Relaxed structures: AgInSSe

In AgInSSe, every In atom was replaced by Ga or Tl. Each began in the structure of AgInSSe, and the atoms and the lattice relaxed within its symmetry.

AgInSSe (I212121), relaxed in r2SCAN:
{"group": "I2_12_12_1", "cell": {"a": 5.93, "b": 6.094, "c": 11.613}, "sites": [["Ag", "4c", 0, 0.25, 0.607], ["In", "4c", 0, 0.25, 0.1244], ["S", "4b", 0.25, 0.0206, 0], ["Se", "4a", 0.2461, 0.5, 0.75]]}

AgInSSe (I212121), relaxed in PBEsol:
{"group": "I2_12_12_1", "cell": {"a": 5.856, "b": 5.98, "c": 11.628}, "sites": [["Ag", "4c", 0, 0.25, 0.6084], ["In", "4c", 0, 0.25, 0.1241], ["S", "4b", 0.25, 0.0128, 0], ["Se", "4a", 0.2396, 0.5, 0.75]]}

AgGaSSe (I212121), relaxed in r2SCAN:
{"group": "I2_12_12_1", "cell": {"a": 5.765, "b": 5.986, "c": 10.701}, "sites": [["Ag", "4c", 0, 0.25, 0.6056], ["Ga", "4c", 0, 0.25, 0.1229], ["S", "4b", 0.25, 0.0466, 0], ["Se", "4a", 0.2265, 0.5, 0.25]]}

AgTlSSe (I212121), relaxed in PBEsol:
{"group": "I2_12_12_1", "cell": {"a": 5.892, "b": 6.018, "c": 11.975}, "sites": [["Ag", "4c", 0, 0.25, 0.6092], ["S", "4b", 0.25, 0.0014, 0.5], ["Se", "4a", 0.225, 0.5, 0.75], ["Tl", "4c", 0, 0.25, 0.1251]]}

AgGaSSe (I212121), held on the lattice of AgInSSe, relaxed in r2SCAN:
{"group": "I2_12_12_1", "cell": {"a": 5.929, "b": 6.094, "c": 11.613}, "sites": [["Ag", "4c", 0, 0.25, 0.6136], ["Ga", "4c", 0, 0.25, 0.1206], ["S", "4b", 0.25, 0.0496, 0], ["Se", "4a", 0.2173, 0.5, 0.25]]}

AgGaSSe (I212121), held on the lattice of AgInSSe, relaxed in PBEsol:
{"group": "I2_12_12_1", "cell": {"a": 5.856, "b": 5.98, "c": 11.628}, "sites": [["Ag", "4c", 0, 0.25, 0.6128], ["Ga", "4c", 0, 0.25, 0.1209], ["S", "4b", 0.25, 0.0397, 0], ["Se", "4a", 0.2266, 0.5, 0.25]]}
